Crystal record: LiSn2C4 (Amm2)

LiSn2C4 was modelled from LiGe2C4 (Amm2; itself made from LiC6 by substitution) by replacing Ge by Sn.

How was it computed?
We optimised the atoms and lattice with plane-wave PBE in GPAW, keeping the symmetry.

Computing times, on virtual CPUs of a shared server
Method | k-points | One run
PBE (GPAW) | 10×8×8 | 3.4 min on 2 CPUs
One run is the wall time to compute the 7-atom cell from scratch, at fixed geometry with those k-points, plus any analysis of its bands, orbitals and charges, which differs between methods.

The cell's proportions changed by 23% as it relaxed. A machine-learned potential finds that this structure, once disturbed, distorts and gains at least 112 meV per atom. The density of states is a broadened average over interpolated bands, and can be 20% or more from the value at the Fermi level itself. The formation energy's elemental references include diamond-cubic C.

What does the calculation predict?
Method | Formation energy (eV/atom) | Volume per atom (Å³) | Density of states at E_F (states/eV per atom)
PBE | 0.679 | 15.67 | 0.27

It has no band gap in PBE, and the states at the Fermi level are mainly Sn p and C p. Local-orbital PBE in the program CP2K has no result, as its relaxation didn't settle in 14 steps. The machine-learned potential PET-OMAD-S has no result, as it relaxes the crystal to another structure.

What is known of its stability?
In PBE it is unstable against its elements.

Where are the atoms?
The crystal is orthorhombic (Amm2). Its primitive cell in POSCAR format:
LiSn2C4
1.0
3.4094 0 0
0 2.6097 6.1638
0 -2.6097 6.1638
Li C Sn
1 4 2
Direct
0 0.0113 0.0113
0.5 0.2521 0.9807
0.5 0.6939 0.4393
0.5 0.4393 0.6939
0.5 0.9807 0.2521
0.5 0.0619 0.5608
0.5 0.5608 0.0619